Relaxed structures from a DFT study of K on Al's site in AlN (P63mc)

They can include metastable forms and reference structures, such as a clean host or a free molecule. Learned potentials proposed many of the starting structures, and made any amorphous part.

A periodic cell (Al31KN32, charge -2), relaxed in r2SCAN:
64
Lattice="7.7677 2.6908 -4.9791 -1.5535 8.0724 -4.9791 7.7677 2.6908 4.9791" pbc="T T T"
N 4.659 9.893 -8.069
N 7.778 9.873 -8.061
Al 3.114 8.975 -7.457
Al 6.212 8.992 -7.468
N 7.751 6.663 -5.73
N 4.663 6.275 -5.559
N 3.182 8.958 -5.569
N 6.194 9.044 -5.581
N 9.368 9.004 -5.572
N 10.867 11.601 -5.57
Al 3.109 7.173 -4.988
Al 6.214 7.238 -5.006
Al 9.299 7.214 -5.007
Al 7.788 9.833 -4.971
Al 4.665 9.871 -4.951
Al 10.882 9.861 -4.965
Al 12.383 12.555 -5.007
K 7.776 4.477 -4.841
N 1.583 4.5 -3.089
N 4.665 4.482 -3.08
N 10.872 4.472 -3.081
N 3.11 7.175 -3.091
N 6.217 7.173 -3.082
N 9.297 7.162 -3.09
N 12.372 7.205 -3.095
N 4.663 9.829 -3.091
N 7.767 9.813 -3.103
N 10.868 9.869 -3.065
N 13.928 9.9 -3.095
Al 3.102 3.586 -2.487
Al 1.562 6.274 -2.48
Al 4.665 6.275 -2.507
Al 10.854 6.269 -2.488
Al 3.114 8.965 -2.479
Al 6.214 8.973 -2.486
Al 9.319 8.959 -2.479
Al 12.423 8.972 -2.475
Al 6.181 3.577 -2.38
Al 9.355 3.567 -2.374
N 7.77 4.484 -2.434
Al 7.759 6.313 -2.381
N 1.901 0.696 -0.76
N 13.638 6.099 -0.751
N 3.085 3.578 -0.588
N 4.655 6.28 -0.606
N 10.797 6.257 -0.601
N 9.368 8.908 -0.591
N 6.211 8.991 -0.587
N 9.399 3.542 -0.49
N 6.114 3.564 -0.494
N 7.737 6.374 -0.495
Al 7.759 4.488 -0.181
Al 3.156 1.754 -0.029
Al 4.61 4.498 0.019
Al 10.912 4.483 0.01
Al 12.372 7.142 -0.026
Al 6.176 7.21 0.018
Al 9.317 7.168 0.029
Al 7.826 9.843 -0.03
N 7.763 4.484 1.869
N 10.92 4.51 1.878
Al 9.352 3.568 2.439
Al 7.755 6.308 2.45
Al 6.18 3.579 2.45

A periodic cell (Al31KN32, atomic moments summing to 1.4 μB), relaxed in r2SCAN:
64
Lattice="7.7677 2.6908 -4.9791 -1.5535 8.0724 -4.9791 7.7677 2.6908 4.9791" pbc="T T T"
N 4.658 9.884 -8.054
N 7.772 9.873 -8.046
Al 3.117 8.972 -7.465
Al 6.204 8.988 -7.462
N 7.761 6.695 -5.717
N 0.392 8.742 -5.735
N 4.668 6.271 -5.555
N 3.155 8.952 -5.573
N 6.199 9.024 -5.574
N 9.348 9 -5.57
N 10.859 11.614 -5.567
K 7.819 4.475 -5.049
Al 3.113 7.169 -4.976
Al 6.169 7.247 -4.961
Al 9.35 7.234 -4.958
Al 7.778 9.844 -4.972
Al 4.663 9.871 -4.961
Al 10.879 9.861 -4.96
Al 12.387 12.517 -4.966
N 1.579 4.503 -3.09
N 4.658 4.484 -3.068
N 10.872 4.476 -3.066
N 3.108 7.175 -3.086
N 6.213 7.174 -3.067
N 9.303 7.165 -3.073
N 12.379 7.198 -3.095
N 4.658 9.833 -3.093
N 7.768 9.823 -3.094
N 10.867 9.868 -3.065
N 13.935 9.895 -3.093
N 7.767 4.484 -2.617
Al 3.104 3.588 -2.485
Al 1.566 6.282 -2.48
Al 4.659 6.277 -2.492
Al 10.857 6.275 -2.477
Al 3.112 8.957 -2.476
Al 6.21 8.971 -2.483
Al 9.322 8.957 -2.484
Al 12.419 8.97 -2.477
Al 6.199 3.589 -2.406
Al 9.328 3.583 -2.387
Al 7.757 6.287 -2.399
N 13.635 6.085 -0.731
N 3.082 3.576 -0.583
N 4.65 6.282 -0.598
N 10.813 6.265 -0.591
N 9.355 8.935 -0.592
N 6.207 8.993 -0.582
N 6.145 3.573 -0.505
N 9.364 3.562 -0.491
N 7.741 6.343 -0.5
Al 7.754 4.49 -0.097
Al 3.211 1.803 0.029
Al 4.625 4.503 0.012
Al 10.9 4.486 0.005
Al 6.176 7.196 0.012
Al 9.316 7.17 0.019
Al 12.354 7.165 0.012
Al 7.806 9.77 0.028
N 7.76 4.487 1.935
N 10.911 4.504 1.884
Al 6.159 3.567 2.42
Al 9.361 3.563 2.357
Al 7.755 6.332 2.4

A periodic cell (Al31KN32, charge +2, atomic moments summing to 1.4 μB), relaxed in r2SCAN:
64
Lattice="7.7677 2.6908 -4.9791 -1.5535 8.0724 -4.9791 7.7677 2.6908 4.9791" pbc="T T T"
N 4.649 9.885 -8.057
N 7.749 9.893 -8.086
Al 6.2 8.976 -7.472
N 7.771 6.768 -5.784
N 3.13 8.954 -5.578
N 6.216 9.012 -5.591
N 9.372 9.069 -5.596
N 4.648 6.299 -5.545
N 10.909 11.728 -5.536
Al 6.159 7.256 -4.963
Al 9.378 7.36 -4.962
Al 4.697 9.846 -4.964
Al 7.788 9.838 -4.972
Al 10.9 9.921 -4.96
Al 12.522 12.466 -4.953
Al 4.458 4.626 -4.863
Al 3.066 7.202 -4.949
K 8.322 4.906 -4.64
N 1.601 4.533 -3.091
N 4.665 4.463 -3.059
N 10.855 4.474 -3.059
N 6.22 7.129 -3.093
N 3.119 7.189 -3.067
N 9.306 7.17 -3.072
N 4.657 9.819 -3.102
N 7.752 9.793 -3.11
N 10.869 9.865 -3.065
N 13.925 9.88 -3.064
N 12.426 7.155 -3.002
Al 3.076 3.578 -2.456
Al 1.558 6.311 -2.502
Al 4.664 6.278 -2.461
Al 6.203 8.923 -2.468
Al 9.309 8.985 -2.483
Al 12.418 8.969 -2.466
Al 10.865 11.655 -2.493
Al 6.189 3.561 -2.382
N 7.762 4.481 -2.386
Al 10.856 6.29 -2.441
Al 3.136 8.963 -2.441
Al 9.343 3.54 -2.325
Al 7.749 6.338 -2.328
N 4.626 6.243 -0.574
N 10.881 6.282 -0.555
N 6.168 8.758 -0.586
N 9.293 9.02 -0.587
N 6.088 3.532 -0.491
N 9.42 3.547 -0.458
N 3.059 3.605 -0.549
N 7.78 6.372 -0.483
Al 7.763 4.494 -0.259
Al 9.314 7.223 0.026
Al 7.64 9.717 -0.01
Al 3.485 1.986 0.15
Al 4.64 4.515 0.068
Al 10.906 4.492 0.083
Al 6.172 7.084 0.057
N 7.743 4.568 1.695
N 10.832 4.47 1.992
Al 9.186 3.562 2.245
Al 6.306 3.585 2.313
Al 7.766 6.323 2.312
N 8.383 3.097 3.954
N 6.977 3.239 4.084

A periodic cell (Al31KN32, charge -1, atomic moments summing to 0.7 μB), relaxed in r2SCAN:
64
Lattice="7.7677 2.6908 -4.9791 -1.5535 8.0724 -4.9791 7.7677 2.6908 4.9791" pbc="T T T"
N 4.658 9.886 -8.061
N 7.78 9.867 -8.056
Al 3.107 8.977 -7.455
Al 6.217 8.993 -7.472
N 7.77 6.724 -5.739
N 4.678 6.271 -5.555
N 3.167 8.962 -5.568
N 6.2 9.044 -5.583
N 9.362 9.01 -5.574
N 10.863 11.608 -5.574
K 7.642 4.56 -4.974
Al 3.106 7.179 -4.988
Al 9.349 7.23 -4.977
Al 6.184 7.266 -4.982
Al 4.659 9.872 -4.962
Al 7.787 9.851 -4.972
Al 10.889 9.86 -4.959
Al 12.396 12.511 -4.978
N 1.589 4.502 -3.094
N 4.666 4.483 -3.081
N 10.883 4.478 -3.077
N 3.114 7.175 -3.092
N 6.221 7.175 -3.08
N 9.306 7.172 -3.082
N 12.379 7.206 -3.095
N 4.666 9.831 -3.094
N 7.766 9.83 -3.098
N 10.871 9.872 -3.063
N 13.933 9.899 -3.095
N 7.767 4.488 -2.556
Al 3.106 3.584 -2.483
Al 1.565 6.28 -2.487
Al 4.664 6.279 -2.503
Al 10.859 6.269 -2.493
Al 3.114 8.963 -2.487
Al 6.219 8.976 -2.484
Al 9.317 8.97 -2.476
Al 12.423 8.975 -2.477
Al 6.192 3.58 -2.398
Al 9.346 3.577 -2.418
Al 7.766 6.306 -2.397
N 13.6 6.059 -0.76
N 1.826 0.742 -0.716
N 3.094 3.583 -0.586
N 4.659 6.282 -0.605
N 10.805 6.258 -0.604
N 9.359 8.925 -0.589
N 6.212 8.988 -0.586
N 6.14 3.574 -0.502
N 9.382 3.556 -0.515
N 7.744 6.354 -0.502
Al 7.769 4.487 -0.15
Al 3.14 1.763 -0.014
Al 4.623 4.501 0.01
Al 10.901 4.48 0.007
Al 6.183 7.205 0.01
Al 9.316 7.178 0.018
Al 12.337 7.159 -0.004
Al 7.813 9.858 -0.014
N 7.758 4.494 1.894
N 10.908 4.508 1.881
Al 6.176 3.574 2.399
Al 7.762 6.324 2.399
Al 9.349 3.574 2.46

A periodic cell (Al31KN32, charge +1, atomic moments summing to 2.1 μB), relaxed in r2SCAN:
64
Lattice="7.7677 2.6908 -4.9791 -1.5535 8.0724 -4.9791 7.7677 2.6908 4.9791" pbc="T T T"
N 4.664 9.887 -8.059
N 7.772 9.874 -8.052
Al 3.119 8.967 -7.471
Al 6.21 8.984 -7.463
N 7.76 6.681 -5.706
N 4.676 6.269 -5.563
N 3.157 8.955 -5.579
N 6.201 9.02 -5.577
N 9.339 9.003 -5.578
N 10.853 11.627 -5.578
K 7.793 4.471 -4.983
Al 3.116 7.169 -4.984
Al 9.36 7.24 -4.964
Al 6.161 7.251 -4.961
Al 7.772 9.845 -4.972
Al 4.666 9.869 -4.967
Al 10.873 9.866 -4.967
Al 12.391 12.489 -4.964
N 1.573 4.5 -3.095
N 4.662 4.484 -3.069
N 10.868 4.474 -3.072
N 3.109 7.172 -3.095
N 6.213 7.173 -3.068
N 9.304 7.162 -3.08
N 12.384 7.193 -3.096
N 4.655 9.84 -3.094
N 7.769 9.829 -3.092
N 10.871 9.868 -3.073
N 13.944 9.894 -3.097
N 7.767 4.484 -2.62
Al 3.099 3.587 -2.489
Al 1.57 6.28 -2.488
Al 4.654 6.28 -2.489
Al 10.858 6.273 -2.486
Al 3.112 8.951 -2.489
Al 6.209 8.975 -2.49
Al 9.329 8.96 -2.493
Al 12.423 8.972 -2.486
Al 6.158 3.564 -2.397
Al 9.373 3.556 -2.385
Al 7.759 6.338 -2.398
N 1.931 0.678 -0.741
N 13.628 6.082 -0.727
N 3.088 3.579 -0.587
N 4.646 6.286 -0.597
N 10.824 6.261 -0.599
N 9.357 8.932 -0.601
N 6.211 8.989 -0.588
N 6.172 3.59 -0.51
N 9.337 3.576 -0.502
N 7.746 6.312 -0.51
Al 3.213 1.806 0.021
Al 4.627 4.51 0.007
Al 7.757 4.489 0
Al 10.893 4.488 0.007
Al 6.176 7.191 0.006
Al 9.323 7.168 0.011
Al 12.334 7.182 0.018
Al 7.81 9.768 0.021
N 10.908 4.501 1.887
N 7.761 4.488 1.965
Al 6.159 3.568 2.407
Al 9.365 3.562 2.38
Al 7.757 6.336 2.408

A periodic cell (Al31KN32, charge +2, atomic moments summing to 1.4 μB), relaxed in r2SCAN:
64
Lattice="7.7677 2.6908 -4.9791 -1.5535 8.0724 -4.9791 7.7677 2.6908 4.9791" pbc="T T T"
N 4.673 9.887 -8.061
N 7.775 9.87 -8.055
Al 6.216 8.979 -7.467
N 7.764 6.695 -5.706
N 0.386 8.744 -5.712
N 4.686 6.262 -5.565
N 3.168 8.951 -5.584
N 6.216 9.007 -5.581
N 9.338 8.997 -5.583
N 10.857 11.629 -5.583
K 7.789 4.472 -4.97
Al 3.121 7.165 -4.987
Al 9.393 7.25 -4.957
Al 7.778 9.842 -4.97
Al 4.679 9.859 -4.966
Al 10.879 9.862 -4.971
Al 12.398 12.455 -4.956
Al 4.552 4.503 -4.948
Al 6.142 7.257 -4.947
N 1.583 4.499 -3.094
N 4.674 4.482 -3.067
N 10.872 4.472 -3.077
N 3.118 7.167 -3.099
N 6.221 7.162 -3.065
N 9.309 7.151 -3.082
N 12.391 7.187 -3.097
N 4.661 9.831 -3.093
N 7.777 9.823 -3.094
N 10.877 9.861 -3.078
N 13.954 9.89 -3.096
N 7.775 4.479 -2.61
Al 3.105 3.58 -2.489
Al 1.581 6.28 -2.494
Al 4.657 6.278 -2.483
Al 10.867 6.269 -2.489
Al 3.117 8.942 -2.494
Al 6.219 8.972 -2.489
Al 9.336 8.957 -2.495
Al 12.429 8.968 -2.492
Al 10.892 11.648 -2.495
Al 6.145 3.547 -2.382
Al 9.403 3.538 -2.38
Al 7.767 6.357 -2.382
N 13.62 6.071 -0.726
N 3.097 3.572 -0.588
N 4.653 6.281 -0.596
N 10.841 6.255 -0.603
N 9.367 8.922 -0.604
N 6.22 8.983 -0.587
N 6.196 3.589 -0.501
N 9.329 3.58 -0.501
N 7.755 6.289 -0.501
Al 3.236 1.804 0.023
Al 4.636 4.508 0.007
Al 7.766 4.483 0.041
Al 10.898 4.484 0.009
Al 6.18 7.182 0.008
Al 9.335 7.16 0.012
Al 7.821 9.745 0.023
N 10.917 4.496 1.884
N 7.77 4.48 2.01
Al 6.16 3.557 2.383
Al 9.384 3.551 2.376
Al 7.766 6.336 2.383

A periodic cell (Al31KN32, charge +2, atomic moments summing to 2.9 μB), relaxed in r2SCAN:
64
Lattice="7.7677 2.6908 -4.9791 -1.5535 8.0724 -4.9791 7.7677 2.6908 4.9791" pbc="T T T"
N 4.673 9.887 -8.061
N 7.776 9.871 -8.055
Al 6.216 8.978 -7.467
N 7.765 6.694 -5.707
N 4.688 6.261 -5.565
N 3.168 8.95 -5.583
N 6.216 9.007 -5.582
N 9.339 8.998 -5.583
N 10.857 11.628 -5.583
K 7.786 4.473 -4.973
Al 3.122 7.165 -4.988
Al 9.393 7.25 -4.957
Al 7.779 9.843 -4.97
Al 4.678 9.859 -4.966
Al 10.878 9.862 -4.97
Al 12.398 12.454 -4.957
Al 6.143 7.258 -4.949
N 1.583 4.498 -3.094
N 4.675 4.481 -3.067
N 10.873 4.472 -3.076
N 3.119 7.167 -3.1
N 6.223 7.162 -3.067
N 9.309 7.151 -3.082
N 12.391 7.186 -3.097
N 4.662 9.83 -3.094
N 7.777 9.822 -3.095
N 10.877 9.862 -3.078
N 13.953 9.89 -3.097
N 7.775 4.479 -2.607
Al 3.106 3.579 -2.489
Al 1.581 6.279 -2.494
Al 4.658 6.278 -2.484
Al 10.867 6.269 -2.488
Al 3.118 8.942 -2.494
Al 6.219 8.971 -2.489
Al 9.336 8.957 -2.495
Al 12.428 8.968 -2.491
Al 10.891 11.649 -2.495
Al 6.145 3.546 -2.382
Al 9.403 3.538 -2.379
Al 7.768 6.357 -2.381
N 1.938 0.673 -0.732
N 13.62 6.07 -0.728
N 3.097 3.572 -0.587
N 4.652 6.282 -0.597
N 10.841 6.255 -0.602
N 9.366 8.923 -0.604
N 6.221 8.983 -0.588
N 6.196 3.59 -0.501
N 9.328 3.581 -0.5
N 7.755 6.29 -0.5
Al 3.235 1.804 0.023
Al 4.636 4.509 0.008
Al 7.765 4.484 0.04
Al 10.898 4.484 0.009
Al 6.179 7.182 0.008
Al 9.334 7.161 0.013
Al 12.32 7.193 0.03
Al 7.82 9.748 0.023
N 10.916 4.496 1.885
N 7.769 4.481 2.009
Al 6.16 3.557 2.383
Al 9.382 3.55 2.378
Al 7.766 6.336 2.383

A periodic cell (Al77KN78, charge -2), relaxed in r2SCAN:
156
Lattice="10.8748 2.6908 4.9791 6.2141 5.3816 -9.9581 -1.5535 8.0724 9.9581" pbc="T T T"
Al 7.802 6.265 -7.352
N 6.213 7.18 -7.405
N 10.884 6.278 -5.557
N 4.568 6.234 -5.468
N 7.847 6.24 -5.463
Al 6.207 7.186 -5.183
Al 12.436 7.18 -4.982
Al 4.642 4.465 -4.939
Al 7.772 4.473 -4.939
Al 9.348 7.183 -4.942
N 7.767 4.469 -3.05
N 6.21 7.183 -3.15
N 9.342 7.187 -3.052
N 12.431 7.18 -3.074
N 15.535 7.186 -3.072
N 7.782 9.878 -3.051
N 10.866 9.88 -3.067
N 13.981 9.867 -3.07
N 4.664 4.472 -3.05
Al 3.099 3.583 -2.479
Al 6.211 3.58 -2.471
Al 4.674 6.292 -2.525
Al 7.75 6.294 -2.538
Al 10.883 6.277 -2.476
Al 13.987 6.279 -2.495
Al 6.213 8.958 -2.522
Al 9.324 8.977 -2.468
Al 12.423 8.978 -2.487
Al 15.499 8.955 -2.377
N 3.106 3.587 -0.576
N 6.219 3.587 -0.58
N 4.676 6.28 -0.604
N 7.764 6.287 -0.628
N 10.886 6.268 -0.581
N 13.98 6.269 -0.605
N 6.215 8.961 -0.6
N 9.334 8.954 -0.581
N 12.41 8.978 -0.591
N 7.816 11.588 -0.566
N 4.67 11.676 -0.574
N 10.885 11.657 -0.575
N 13.981 11.664 -0.575
Al 3.169 1.765 -0.004
Al 4.66 4.487 -0.002
Al 7.764 4.505 -0.018
Al 10.881 4.484 0.045
Al 3.143 7.198 0.002
Al 6.221 7.173 -0.01
Al 9.319 7.164 -0.019
Al 12.44 7.181 -0.009
Al 7.779 9.828 0.009
Al 4.675 9.883 -0.002
Al 10.868 9.863 0.017
Al 13.949 9.872 0.044
Al 6.277 12.534 -0.003
Al 9.326 12.56 0.007
Al 12.43 12.563 0.014
N 3.11 1.792 1.916
N 1.546 4.488 1.909
N 4.651 4.489 1.902
N 7.74 4.51 1.859
N 10.878 4.484 1.946
N 3.121 7.183 1.904
N 6.209 7.181 1.898
N 9.293 7.184 1.858
N 12.459 7.191 1.865
N 4.666 9.879 1.904
N 7.764 9.861 1.908
N 10.87 9.861 1.916
N 13.966 9.884 1.93
N 6.22 12.568 1.915
N 9.323 12.559 1.914
N 12.421 12.558 1.911
N 15.518 12.57 1.933
Al 3.095 3.587 2.494
Al 6.216 3.601 2.507
Al 9.274 3.569 2.488
Al 1.563 6.283 2.487
Al 4.663 6.279 2.496
Al 7.771 6.28 2.487
Al 10.876 6.329 2.486
Al 3.117 8.974 2.491
Al 6.213 8.971 2.496
Al 9.317 8.957 2.508
Al 12.427 8.963 2.518
Al 4.662 11.679 2.494
Al 7.766 11.658 2.496
Al 10.873 11.657 2.503
Al 13.976 11.67 2.515
Al 9.33 14.357 2.502
Al 12.441 14.355 2.517
N 8.961 3.389 4.253
N 10.874 6.685 4.252
N 3.076 3.592 4.402
N 6.12 3.595 4.402
N 1.57 6.297 4.386
N 4.652 6.29 4.399
N 7.761 6.282 4.393
N 3.112 8.976 4.385
N 6.201 8.975 4.397
N 9.272 9.035 4.401
N 12.473 9.042 4.409
N 10.861 11.647 4.399
N 4.656 11.67 4.403
N 7.759 11.668 4.397
N 13.995 11.677 4.41
N 12.394 14.276 4.408
N -0.011 3.697 4.488
Al 1.554 4.517 5.021
Al 4.617 4.497 4.992
Al 7.708 4.458 4.968
Al 3.107 7.193 4.992
Al 6.214 7.177 4.985
Al 9.319 7.232 4.965
Al 12.426 7.236 4.97
Al 1.555 9.869 4.969
Al 4.654 9.874 4.987
Al 7.744 9.89 4.991
Al 10.869 9.855 4.978
Al 12.416 12.522 4.995
Al 9.317 12.557 4.983
Al 13.932 15.224 4.97
K 10.879 4.479 5.112
N 0.002 7.145 6.845
N 1.581 9.885 6.843
N 3.107 7.186 6.895
N 6.215 7.177 6.888
N 9.322 7.175 6.883
N 4.664 9.865 6.882
N 7.761 9.874 6.89
N 10.875 9.865 6.884
N 12.427 12.546 6.894
N 9.321 12.557 6.884
Al 1.551 6.288 7.501
Al 4.66 6.286 7.486
Al 7.776 6.276 7.476
Al 0.048 8.945 7.469
Al 3.104 8.98 7.494
Al 6.213 8.971 7.477
Al 9.317 8.968 7.464
Al 7.771 11.664 7.489
Al 10.871 11.656 7.479
Al 10.871 6.323 7.581
N 0.366 8.768 9.233
N 3.204 8.974 9.389
N 6.237 8.97 9.37
N 9.318 8.981 9.354
N 7.775 11.671 9.382
N 10.872 11.658 9.375
Al 9.3 7.208 10.002
Al 4.706 9.876 9.984
Al 7.78 9.87 9.955
Al 10.876 9.857 9.95
N 7.774 9.842 11.827
N 4.676 9.875 11.882
Al 9.324 8.986 12.461

A periodic cell (Al77KN78, charge -1, atomic moments summing to 0.7 μB), relaxed in r2SCAN:
156
Lattice="10.8748 2.6908 4.9791 6.2141 5.3816 -9.9581 -1.5535 8.0724 9.9581" pbc="T T T"
N 6.213 7.178 -7.519
Al 7.791 6.27 -7.386
N 10.881 6.275 -5.557
N 4.589 6.241 -5.48
N 7.833 6.246 -5.485
Al 6.214 7.179 -5.128
Al 12.429 7.169 -4.977
Al 4.651 4.466 -4.942
Al 7.771 4.476 -4.944
Al 9.342 7.179 -4.946
N 4.666 4.473 -3.051
N 7.771 4.469 -3.05
N 6.215 7.179 -3.134
N 9.342 7.184 -3.052
N 12.433 7.177 -3.072
N 15.535 7.179 -3.069
N 7.782 9.874 -3.05
N 10.875 9.876 -3.07
N 13.983 9.863 -3.074
Al 3.105 3.583 -2.48
Al 6.215 3.577 -2.477
Al 4.675 6.288 -2.518
Al 7.757 6.289 -2.528
Al 10.883 6.274 -2.474
Al 13.986 6.274 -2.487
Al 6.215 8.959 -2.515
Al 9.328 8.975 -2.474
Al 12.424 8.972 -2.481
Al 15.515 8.956 -2.388
N 3.108 3.589 -0.577
N 6.218 3.586 -0.583
N 4.675 6.281 -0.602
N 7.763 6.287 -0.62
N 10.884 6.271 -0.572
N 13.985 6.269 -0.598
N 6.216 8.96 -0.599
N 9.331 8.96 -0.584
N 12.418 8.978 -0.587
N 7.805 11.601 -0.569
N 4.666 11.671 -0.576
N 10.882 11.659 -0.579
N 13.985 11.662 -0.58
Al 3.149 1.765 0.004
Al 4.664 4.488 -0.001
Al 7.76 4.502 -0.021
Al 10.883 4.481 0.034
Al 1.601 4.56 0.017
Al 3.144 7.199 0.006
Al 6.219 7.174 -0.004
Al 9.315 7.171 -0.022
Al 12.445 7.182 -0.015
Al 7.773 9.837 0.007
Al 4.678 9.876 0.002
Al 10.87 9.866 0.01
Al 13.96 9.873 0.037
Al 6.265 12.546 0.004
Al 9.324 12.559 0.007
Al 12.431 12.559 0.009
N 3.117 1.793 1.918
N 1.548 4.489 1.912
N 4.651 4.486 1.901
N 7.738 4.503 1.865
N 3.118 7.181 1.905
N 6.212 7.179 1.903
N 9.294 7.191 1.864
N 12.46 7.197 1.867
N 4.664 9.874 1.905
N 7.764 9.864 1.906
N 10.874 9.863 1.91
N 13.974 9.882 1.925
N 6.22 12.559 1.917
N 9.323 12.558 1.913
N 12.424 12.554 1.906
N 15.524 12.567 1.93
N 10.87 4.49 1.957
Al 9.27 3.559 2.435
Al 10.879 6.34 2.427
Al 3.098 3.583 2.499
Al 6.205 3.592 2.495
Al 1.563 6.285 2.497
Al 4.663 6.277 2.493
Al 7.769 6.279 2.481
Al 3.114 8.972 2.494
Al 6.213 8.972 2.492
Al 9.315 8.974 2.493
Al 12.434 8.976 2.507
Al 4.667 11.673 2.499
Al 7.766 11.66 2.497
Al 10.873 11.658 2.499
Al 13.979 11.669 2.509
Al 12.434 14.345 2.505
Al 9.328 14.354 2.502
N 8.928 3.354 4.24
N 10.884 6.745 4.238
N 3.082 3.59 4.402
N 6.131 3.585 4.394
N 1.57 6.292 4.393
N 4.658 6.284 4.396
N 7.774 6.272 4.392
N 3.113 8.972 4.388
N 6.209 8.971 4.395
N 9.284 9.034 4.392
N 12.467 9.036 4.402
N 4.66 11.663 4.404
N 7.762 11.668 4.398
N 10.863 11.652 4.397
N 13.996 11.675 4.406
N 12.395 14.284 4.401
N -0.007 3.673 4.478
Al 1.555 4.509 5.021
Al 4.618 4.493 4.992
Al 7.675 4.468 4.987
K 10.758 4.561 4.99
Al 3.11 7.188 4.994
Al 6.212 7.178 4.984
Al 9.282 7.261 4.988
Al 1.558 9.865 4.975
Al 4.657 9.869 4.987
Al 7.745 9.894 4.991
Al 10.874 9.868 4.982
Al 12.418 12.521 4.993
Al 9.317 12.557 4.986
Al 13.942 15.18 4.992
N 0.001 7.152 6.855
N 3.108 7.182 6.895
N 6.221 7.172 6.883
N 9.326 7.176 6.882
N 1.577 9.882 6.853
N 4.666 9.861 6.881
N 7.766 9.871 6.889
N 10.877 9.865 6.884
N 12.427 12.547 6.891
N 9.325 12.556 6.887
Al 1.552 6.284 7.498
Al 4.662 6.284 7.482
Al 7.778 6.274 7.479
Al 0.048 8.945 7.481
Al 3.107 8.977 7.491
Al 6.215 8.968 7.473
Al 9.322 8.972 7.472
Al 7.775 11.663 7.488
Al 10.872 11.657 7.482
Al 10.877 6.306 7.572
N 0.297 8.805 9.267
N 3.182 8.973 9.386
N 6.232 8.967 9.367
N 9.323 8.975 9.361
N 7.774 11.667 9.388
N 10.873 11.657 9.379
Al 7.778 9.862 9.947
Al 9.306 7.198 9.999
Al 4.695 9.871 9.975
Al 10.879 9.858 9.956
N 7.771 9.836 11.827
N 4.675 9.87 11.875
Al 9.327 8.98 12.46

A periodic cell (Al31KN32, charge -1, net moment 1 μB), relaxed in HSE06:
64
Lattice="7.7677 2.6908 -4.9791 -1.5535 8.0724 -4.9791 7.7677 2.6908 4.9791" pbc="T T T"
N 4.659 9.891 -8.064
N 7.78 9.87 -8.058
Al 3.11 8.976 -7.458
Al 6.216 8.997 -7.473
N 7.769 6.729 -5.739
N 4.68 6.27 -5.56
N 3.172 8.96 -5.572
N 6.2 9.044 -5.584
N 9.358 9.011 -5.576
N 10.86 11.611 -5.576
K 7.645 4.563 -4.971
Al 3.108 7.178 -4.99
Al 9.352 7.236 -4.979
Al 6.181 7.272 -4.982
Al 4.659 9.873 -4.962
Al 7.786 9.855 -4.972
Al 10.884 9.864 -4.966
Al 12.393 12.506 -4.98
N 1.59 4.505 -3.094
N 4.67 4.483 -3.082
N 10.88 4.476 -3.079
N 3.117 7.173 -3.096
N 6.223 7.173 -3.081
N 9.301 7.169 -3.085
N 12.376 7.204 -3.095
N 4.665 9.829 -3.095
N 7.768 9.828 -3.099
N 10.87 9.871 -3.068
N 13.934 9.901 -3.095
Al 3.108 3.584 -2.486
N 7.767 4.488 -2.547
Al 1.566 6.284 -2.489
Al 4.666 6.278 -2.502
Al 10.854 6.267 -2.494
Al 3.111 8.961 -2.489
Al 6.22 8.975 -2.485
Al 9.319 8.968 -2.478
Al 12.421 8.976 -2.482
Al 6.195 3.582 -2.388
Al 9.343 3.578 -2.41
Al 7.765 6.302 -2.388
N 13.597 6.058 -0.76
N 1.839 0.735 -0.718
N 3.092 3.581 -0.588
N 4.657 6.283 -0.603
N 10.804 6.258 -0.604
N 9.364 8.922 -0.592
N 6.215 8.99 -0.587
N 6.138 3.575 -0.497
N 9.377 3.558 -0.511
N 7.743 6.355 -0.496
Al 7.765 4.489 -0.139
Al 3.143 1.755 -0.018
Al 4.62 4.5 0.011
Al 10.896 4.479 0.007
Al 6.182 7.206 0.011
Al 9.317 7.178 0.018
Al 12.332 7.158 -0.004
Al 7.821 9.86 -0.019
N 7.76 4.492 1.909
N 10.911 4.508 1.88
Al 6.171 3.571 2.398
Al 7.764 6.328 2.395
Al 9.357 3.57 2.464

A periodic cell (Al31KN32, charge -2), relaxed in HSE06:
64
Lattice="7.7677 2.6908 -4.9791 -1.5535 8.0724 -4.9791 7.7677 2.6908 4.9791" pbc="T T T"
N 4.663 9.888 -8.066
N 7.776 9.873 -8.058
Al 3.112 8.977 -7.456
Al 6.213 8.983 -7.467
N 7.75 6.657 -5.729
N 4.665 6.276 -5.555
N 3.183 8.96 -5.568
N 9.372 9.002 -5.568
N 6.192 9.051 -5.579
N 10.871 11.597 -5.569
Al 3.109 7.174 -4.988
Al 6.216 7.243 -5.01
Al 9.297 7.212 -5.006
Al 7.79 9.83 -4.969
Al 10.886 9.858 -4.964
Al 12.382 12.558 -5.006
K 7.775 4.479 -4.851
Al 4.663 9.875 -4.948
N 1.587 4.496 -3.088
N 4.666 4.486 -3.086
N 10.874 4.473 -3.081
N 3.101 7.175 -3.09
N 6.216 7.167 -3.083
N 9.302 7.162 -3.087
N 12.373 7.211 -3.1
N 4.666 9.832 -3.087
N 7.765 9.814 -3.1
N 10.864 9.872 -3.065
N 13.923 9.894 -3.098
Al 3.108 3.586 -2.485
Al 1.558 6.269 -2.477
Al 4.659 6.278 -2.509
Al 10.86 6.27 -2.488
Al 3.117 8.966 -2.479
Al 6.214 8.967 -2.487
Al 9.317 8.96 -2.476
Al 12.417 8.974 -2.471
Al 6.176 3.574 -2.383
Al 9.356 3.568 -2.376
N 7.767 4.482 -2.436
Al 7.761 6.314 -2.382
N 1.895 0.697 -0.761
N 13.644 6.101 -0.752
N 3.083 3.576 -0.587
N 4.66 6.279 -0.608
N 10.793 6.255 -0.6
N 9.366 8.908 -0.588
N 6.21 8.995 -0.589
N 9.402 3.539 -0.492
N 6.119 3.568 -0.497
N 7.736 6.371 -0.496
Al 7.764 4.486 -0.177
Al 3.154 1.751 -0.03
Al 4.609 4.496 0.015
Al 10.916 4.48 0.008
Al 12.371 7.14 -0.033
Al 6.177 7.214 0.017
Al 9.315 7.167 0.03
Al 7.826 9.845 -0.028
N 7.762 4.489 1.872
N 10.918 4.511 1.876
Al 6.178 3.583 2.448
Al 9.351 3.57 2.438
Al 7.755 6.313 2.45
